Relaxed structures: TaNbNi2Al4

Hydrostatic pressure was applied to TaNbNi2Al4. The atoms and the lattice relaxed at each pressure.

TaNbNi2Al4 (Cm), at 2.5 GPa, relaxed in PBEsol (VASP):
{"group": "Cm", "cell": {"a": 8.87, "b": 3.749, "c": 7.53, "beta": 115.0}, "sites": [["Al", "2a", 0.0057, 0.5, 0.2508], ["Al", "2a", 0.2485, 0.5, 0.6298], ["Al", "2a", 0.2521, 0.5, 0.1197], ["Al", "2a", 0.4964, 0, 0.7515], ["Nb", "2a", 0.0043, 0, 0.0052], ["Ni", "2a", 0.2388, 0, 0.8623], ["Ni", "2a", 0.2592, 0, 0.3853], ["Ta", "2a", 0.4951, 0.5, 0.4955]]}

TaNbNi2Al4 (Cm), at 5 GPa, relaxed in PBEsol (VASP):
{"group": "Cm", "cell": {"a": 8.818, "b": 3.732, "c": 7.5, "beta": 115.03}, "sites": [["Al", "2a", 0.0055, 0.5, 0.2506], ["Al", "2a", 0.2486, 0.5, 0.6295], ["Al", "2a", 0.2519, 0.5, 0.1202], ["Al", "2a", 0.4969, 0, 0.7515], ["Nb", "2a", 0.0037, 0, 0.0046], ["Ni", "2a", 0.2398, 0, 0.8633], ["Ni", "2a", 0.2584, 0, 0.3847], ["Ta", "2a", 0.4953, 0.5, 0.4956]]}

TaNbNi2Al4 (Cm), at 7.5 GPa, relaxed in PBEsol (VASP):
{"group": "Cm", "cell": {"a": 8.77, "b": 3.718, "c": 7.466, "beta": 115.06}, "sites": [["Al", "2a", 0.005, 0.5, 0.2503], ["Al", "2a", 0.2487, 0.5, 0.6293], ["Al", "2a", 0.2517, 0.5, 0.1204], ["Al", "2a", 0.4971, 0, 0.7516], ["Nb", "2a", 0.0035, 0, 0.0043], ["Ni", "2a", 0.2407, 0, 0.8642], ["Ni", "2a", 0.2577, 0, 0.3841], ["Ta", "2a", 0.4956, 0.5, 0.4958]]}

TaNbNi2Al4 (Cm), at 10 GPa, relaxed in PBEsol (VASP):
{"group": "Cm", "cell": {"a": 8.724, "b": 3.704, "c": 7.436, "beta": 115.11}, "sites": [["Al", "2a", 0.0046, 0.5, 0.25], ["Al", "2a", 0.2487, 0.5, 0.6291], ["Al", "2a", 0.2516, 0.5, 0.1206], ["Al", "2a", 0.4973, 0, 0.7516], ["Nb", "2a", 0.0033, 0, 0.0041], ["Ni", "2a", 0.2415, 0, 0.865], ["Ni", "2a", 0.2572, 0, 0.3835], ["Ta", "2a", 0.4958, 0.5, 0.496]]}
